Lu2Cu2S5 (P42/m)

This crystal was modelled from La2Cu2O5 (P42/m) by replacing O by S, then replacing La by Lu.

How was it computed?
PBEsol: plane-wave DFT, gave the structure
HSE06: hybrid DFT, relaxed for itself
PET-OMat-S: machine-learned potential, relaxed for itself
r2SCAN: meta-GGA DFT, relaxed for itself

Computing times, on virtual CPUs of a shared AMD EPYC server
Method | k-points | One run
PBEsol | 4×4×5 | 49 s on 1 CPU
r2SCAN | 4×4×5 | 61 s on 1 CPU
HSEsol | 4×4×5 | 58 s on 8 CPUs
HSE06 | 4×4×5 | 60 s on 8 CPUs
PET-OMat-S | n/a | under 1 s on 1 CPU
One run is the wall time to compute the 18-atom cell from scratch, at fixed geometry with those k-points, plus any analysis of its bands, orbitals and charges, which differs between methods.

A machine-learned potential finds that this structure, once disturbed, distorts and gains at least 80 meV per atom. PBEsol: This metal's phonons change too much with the k-mesh or smearing to give. The formation energy's elemental references include the S8 molecule. HSE06 tends to make a metal's bands too wide and its moments too large, so a GGA is often nearer to measurement. The density of states is a broadened average over interpolated bands, and can be 20% or more from the value at the Fermi level itself.

What does the calculation predict?
Property | PBEsol | HSE06 | PET-OMat-S | r2SCAN
Formation energy (eV/atom) | −1.073 | −1.140 | −1.056 | −1.225
Volume per atom (Å³) | 18.80 | 19.59 | 19.45 | 19.43
Density of states within 0.4 eV of E_F (states/eV per atom) | 0.30 | 0.24 | n/a | 0.29

It has no band gap in PBEsol, and the states at the Fermi level are mainly S p and Cu d. It has none in HSEsol or HSE06 either.

What is known of its stability?
At 0 K, PBEsol finds a vibration that is very soft or unstable.

Where are the atoms?
{"space_group": "P42/m (No. 84)", "abc_angstrom": [7.294, 7.294, 6.359], "angles": [90, 90, 90], "sites": [["S", "2e", 0, 0, 0.25], ["S", "8k", 0.4067, 0.197, 0.2629], ["Cu", "4j", 0.5915, 0.305, 0], ["Lu", "4j", 0.1188, 0.2674, 0]]}